Relaxed structures: VPtS4

In VPtS4 at 6 GPa, every V atom was replaced by Ti, Nb or W. Each began in the structure of VPtS4, and the atoms and the lattice relaxed at 6 GPa within its symmetry.

VPtS4 (P2/m), at 6 GPa, spin-polarized, relaxed in TPSS (VASP):
{"group": "P2/m", "cell": {"a": 5.006, "b": 3.369, "c": 5.928, "beta": 90.03}, "sites": [["Pt", "1f", 0, 0.5, 0.5], ["S", "2m", 0.2651, 0, 0.3279], ["S", "2n", 0.2702, 0.5, 0.8356], ["V", "1a", 0, 0, 0]]}

VPtS4 (P2/m), at 6 GPa, spin-polarized, relaxed in PBE (CP2K):
{"group": "P2/m", "cell": {"a": 5.052, "b": 3.398, "c": 5.947, "beta": 90.13}, "sites": [["Pt", "1f", 0, 0.5, 0.5], ["S", "2m", 0.2622, 0, 0.6712], ["S", "2n", 0.2669, 0.5, 0.1649], ["V", "1a", 0, 0, 0]]}

TiPtS4 (P2/m), at 6 GPa, relaxed in PBEsol (GPAW):
{"group": "P2/m", "cell": {"a": 5.099, "b": 3.426, "c": 5.63, "beta": 92.18}, "sites": [["Pt", "1f", 0, 0.5, 0.5], ["S", "2m", 0.2712, 0, 0.6656], ["S", "2n", 0.2832, 0.5, 0.1672], ["Ti", "1a", 0, 0, 0]]}

TiPtS4 (P2/m), at 6 GPa, relaxed in TPSS (VASP):
{"group": "P2/m", "cell": {"a": 5.279, "b": 3.45, "c": 5.678, "beta": 92.11}, "sites": [["Pt", "1f", 0, 0.5, 0.5], ["S", "2m", 0.2637, 0, 0.665], ["S", "2n", 0.274, 0.5, 0.1682], ["Ti", "1a", 0, 0, 0]]}

TiPtS4 (P2/m), at 6 GPa, relaxed in PBE (CP2K):
{"group": "P2/m", "cell": {"a": 5.33, "b": 3.463, "c": 5.728, "beta": 91.97}, "sites": [["Pt", "1f", 0, 0.5, 0.5], ["S", "2m", 0.2604, 0, 0.6652], ["S", "2n", 0.2694, 0.5, 0.1684], ["Ti", "1a", 0, 0, 0]]}

NbPtS4 (P2/m), at 6 GPa, relaxed in PBEsol (GPAW):
{"group": "P2/m", "cell": {"a": 5.125, "b": 3.429, "c": 5.778, "beta": 91.32}, "sites": [["Nb", "1a", 0, 0, 0], ["Pt", "1f", 0, 0.5, 0.5], ["S", "2m", 0.2695, 0, 0.6639], ["S", "2n", 0.2884, 0.5, 0.173]]}

NbPtS4 (P2/m), at 6 GPa, relaxed in TPSS (VASP):
{"group": "P2/m", "cell": {"a": 5.31, "b": 3.455, "c": 5.801, "beta": 91.25}, "sites": [["Nb", "1a", 0, 0, 0], ["Pt", "1f", 0, 0.5, 0.5], ["S", "2m", 0.2634, 0, 0.6628], ["S", "2n", 0.2806, 0.5, 0.174]]}

NbPtS4 (P2/m), at 6 GPa, relaxed in PBE (CP2K):
{"group": "P2/m", "cell": {"a": 5.333, "b": 3.479, "c": 5.89, "beta": 91.06}, "sites": [["Nb", "1a", 0, 0, 0], ["Pt", "1f", 0, 0.5, 0.5], ["S", "2m", 0.2592, 0, 0.663], ["S", "2n", 0.2751, 0.5, 0.1747]]}

WPtS4 (P2/m), at 6 GPa, relaxed in PBEsol (GPAW):
{"group": "P2/m", "cell": {"a": 4.845, "b": 3.313, "c": 6.193, "beta": 91.66}, "sites": [["Pt", "1f", 0, 0.5, 0.5], ["S", "2m", 0.2652, 0, 0.327], ["S", "2n", 0.2772, 0.5, 0.8298], ["W", "1a", 0, 0, 0]]}

WPtS4 (P2/m), at 6 GPa, relaxed in TPSS (VASP):
{"group": "P2/m", "cell": {"a": 5.034, "b": 3.341, "c": 6.194, "beta": 91.91}, "sites": [["Pt", "1f", 0, 0.5, 0.5], ["S", "2m", 0.2596, 0, 0.3282], ["S", "2n", 0.2713, 0.5, 0.8312], ["W", "1a", 0, 0, 0]]}

WPtS4 (P2/m), at 6 GPa, relaxed in PBE (CP2K):
{"group": "P2/m", "cell": {"a": 5.116, "b": 3.373, "c": 6.181, "beta": 91.72}, "sites": [["Pt", "1f", 0, 0.5, 0.5], ["S", "2m", 0.2547, 0, 0.328], ["S", "2n", 0.2654, 0.5, 0.8328], ["W", "1a", 0, 0, 0]]}
